Relaxed structures: Au4Al

Films of Au4Al with (001) faces were cut to different thicknesses. Each has the bulk's composition, and bare surfaces. The in-plane lattice was held at the bulk's, and all atoms relaxed.

Au4Al (P213), relaxed in r2SCAN:
{"group": "P2_13", "cell": {"a": 6.977}, "sites": [["Al", "4a", 0.1856, 0.8144, 0.3144], ["Au", "4a", 0.0668, 0.0668, 0.0668], ["Au", "12b", 0.0344, 0.8626, 0.6985]]}

Au4Al (P213), relaxed in PBEsol:
{"group": "P2_13", "cell": {"a": 6.922}, "sites": [["Al", "4a", 0.1872, 0.8128, 0.3128], ["Au", "4a", 0.0668, 0.0668, 0.0668], ["Au", "12b", 0.037, 0.8662, 0.7003]]}

The (001) surface of Au4Al (P213), 3.5 Å film, relaxed in r2SCAN:
10
Lattice="6.9776 0 0 0 6.9776 0 0 0 15.7725" pbc="T T F"
Au 3.451 1.676 6.245
Au 0.361 3.282 7.082
Al 5.762 1.162 7.248
Au 1.217 0.272 7.262
Au 6.018 5.611 7.795
Au 2.529 4.856 7.978
Al 2.273 2.327 8.524
Au 4.706 3.217 8.511
Au 3.85 0.207 8.691
Au 6.94 1.813 9.527

The (001) surface of Au4Al (P213), 3.5 Å film, relaxed in PBEsol:
10
Lattice="6.9224 0 0 0 6.9224 0 0 0 15.7725" pbc="T T F"
Au 3.292 1.855 6.339
Al 5.704 1.155 7.084
Au 0.427 3.228 7.13
Au 1.244 0.254 7.309
Au 6.009 5.559 7.78
Au 2.548 4.825 7.992
Au 4.705 3.207 8.464
Au 3.888 0.233 8.643
Al 2.243 2.306 8.689
Au 6.754 1.606 9.434

The (001) surface of Au4Al (P213), 6.9 Å film, relaxed in r2SCAN:
20
Lattice="6.9776 0 0 0 6.9776 0 0 0 19.2338" pbc="T T F"
Au 1.298 0.261 7.04
Au 3.324 2.131 7.014
Au 0.616 3.17 6.997
Au 5.991 5.758 7.112
Al 5.815 1.275 7.332
Au 2.87 4.917 7.291
Au 5.124 3.566 8.487
Au 3.91 0.003 8.779
Al 1.601 1.967 9.042
Au 0.794 4.863 9.303
Au 6.184 1.374 9.931
Al 5.377 5.456 10.192
Au 3.068 3.492 10.455
Au 1.853 0.077 10.746
Au 4.108 1.428 11.942
Al 1.163 4.764 11.901
Au 0.987 2.269 12.122
Au 5.68 3.75 12.193
Au 3.653 5.619 12.22
Au 6.361 6.659 12.237

The (001) surface of Au4Al (P213), 6.9 Å film, relaxed in PBEsol:
20
Lattice="6.9224 0 0 0 6.9224 0 0 0 19.2338" pbc="T T F"
Au 3.264 2.142 7.008
Au 0.63 3.14 7.002
Au 1.288 0.204 7.196
Au 5.88 5.692 7.174
Al 5.772 1.252 7.306
Au 2.953 4.867 7.374
Au 5.136 3.467 8.513
Au 3.825 0.103 8.79
Al 1.583 2.024 9.112
Au 0.809 4.798 9.259
Au 6.113 1.337 9.974
Al 5.339 5.485 10.122
Au 3.098 3.565 10.444
Au 1.786 0.005 10.721
Au 3.969 1.406 11.86
Al 1.151 4.713 11.928
Au 5.634 3.665 12.038
Au 1.043 2.231 12.06
Au 3.658 5.604 12.226
Au 6.292 6.601 12.232

The (001) surface of Au4Al (P213), 10.4 Å film, relaxed in r2SCAN:
30
Lattice="6.9776 0 0 0 6.9776 0 0 0 22.6952" pbc="T T F"
Au 1.606 0.54 6.883
Au 3.942 2.008 6.902
Al 6.044 0.615 6.952
Au 6.777 2.928 7.062
Au 2.237 4.157 7.224
Au 4.009 6.221 7.318
Au 0.01 5.576 8.088
Au 4.794 3.946 8.767
Al 1.891 2.27 8.87
Au 6.543 1.117 9.653
Al 4.642 6.223 9.913
Au 1.968 6.74 10.012
Au 3.936 1.755 10.286
Au 0.276 3.777 10.282
Au 3.024 4.329 10.938
Au 6.512 6.138 11.757
Au 0.447 1.733 12.41
Au 3.765 6.69 12.413
Au 5.457 3.727 12.683
Al 1.153 4.244 12.782
Au 3.054 2.372 13.042
Al 5.38 1.219 13.825
Au 1.305 6.521 13.928
Au 3.499 4.89 14.607
Au 0.52 4.245 15.378
Au 5.726 6.31 15.471
Au 3.288 0.561 15.633
Al 2.555 2.874 15.743
Au 0.453 1.481 15.793
Au 5.095 2.949 15.812

The (001) surface of Au4Al (P213), 10.4 Å film, relaxed in PBEsol:
30
Lattice="6.9224 0 0 0 6.9224 0 0 0 22.6952" pbc="T T F"
Al 5.988 0.611 6.853
Au 3.865 1.979 6.929
Au 1.592 0.482 6.999
Au 6.768 2.88 7.168
Au 2.207 4.176 7.323
Au 4.003 6.164 7.386
Au 6.836 5.54 8.127
Au 4.733 3.806 8.799
Al 1.943 2.279 8.965
Au 6.522 1.157 9.617
Al 4.643 6.098 9.921
Au 1.934 6.612 9.999
Au 0.236 3.82 10.307
Au 3.939 1.644 10.384
Au 3.002 4.208 10.941
Au 6.463 6.175 11.754
Au 0.478 1.817 12.311
Au 3.698 6.564 12.389
Au 5.395 3.772 12.696
Al 1.182 4.286 12.774
Au 3.06 2.304 13.078
Al 5.404 1.182 13.73
Au 1.272 6.578 13.897
Au 3.375 4.843 14.568
Au 0.541 4.22 15.309
Au 5.669 6.208 15.372
Au 3.306 0.581 15.527
Au 5.054 2.979 15.697
Au 0.404 1.482 15.766
Al 2.527 2.85 15.842

The (001) surface of Au4Al (P213), 13.8 Å film, relaxed in r2SCAN:
40
Lattice="6.9776 0 0 0 6.9776 0 0 0 26.1565" pbc="T T F"
Au 3.249 2.482 6.717
Au 1.271 0.577 6.79
Al 5.784 1.421 6.915
Au 0.517 3.289 7.172
Au 6.312 5.845 7.542
Au 2.439 5.147 7.562
Au 3.978 0.307 8.338
Au 4.972 3.605 8.444
Al 1.987 1.983 9.016
Au 6.522 1.222 9.52
Au 0.182 4.283 10.062
Al 4.832 5.639 10.053
Au 1.96 6.586 10.207
Au 3.025 3.791 10.477
Au 4.22 1.276 11.155
Au 1.179 2.02 11.712
Au 6.498 6.476 11.83
Au 5.498 3.487 12.348
Al 1.311 4.631 12.493
Au 3.67 5.711 12.478
Al 5.667 1.142 13.663
Au 3.308 2.222 13.678
Au 1.479 6.976 13.809
Au 0.48 2.987 14.327
Au 5.798 5.508 14.445
Au 2.758 4.765 15.002
Au 3.952 0.302 15.68
Au 5.018 3.097 15.949
Au 6.796 0.794 16.094
Al 2.146 2.15 16.104
Au 0.455 4.711 16.637
Al 4.991 5.471 17.14
Au 2.006 0.116 17.713
Au 3 3.796 17.819
Au 4.538 1.658 18.595
Au 0.666 2.356 18.614
Au 6.461 6.778 18.984
Al 1.194 4.91 19.242
Au 5.707 4.066 19.367
Au 3.728 5.971 19.44

The (001) surface of Au4Al (P213), 13.8 Å film, relaxed in PBEsol:
40
Lattice="6.9224 0 0 0 6.9224 0 0 0 26.1565" pbc="T T F"
Au 3.224 2.419 6.755
Al 5.732 1.28 6.872
Au 1.317 0.431 7.042
Au 0.467 3.131 7.286
Au 6.228 5.657 7.639
Au 2.409 4.923 7.917
Au 3.934 0.244 8.324
Au 4.9 3.416 8.654
Al 2.105 2.089 9.137
Au 6.545 1.1 9.456
Au 0.265 4.303 10.042
Al 4.804 5.61 10.098
Au 2.017 6.609 10.335
Au 3.019 3.872 10.755
Au 4.275 1.365 11.08
Au 1.028 2.037 11.686
Au 6.474 6.453 11.841
Au 5.492 3.639 12.278
Al 1.335 4.707 12.605
Au 3.693 5.937 12.645
Au 3.229 2.476 13.511
Al 5.587 1.246 13.552
Au 1.431 0.178 13.878
Au 0.449 2.992 14.316
Au 5.894 5.498 14.47
Au 2.647 4.826 15.077
Au 3.903 0.41 15.401
Au 4.906 3.148 15.822
Au 6.657 0.842 16.114
Al 2.119 2.149 16.059
Au 0.378 4.561 16.701
Al 4.818 5.55 17.019
Au 2.022 6.877 17.503
Au 2.988 3.706 17.832
Au 4.513 1.462 18.24
Au 0.695 2.196 18.518
Au 6.455 6.592 18.87
Au 5.606 3.892 19.115
Al 1.19 4.742 19.284
Au 3.699 5.88 19.402
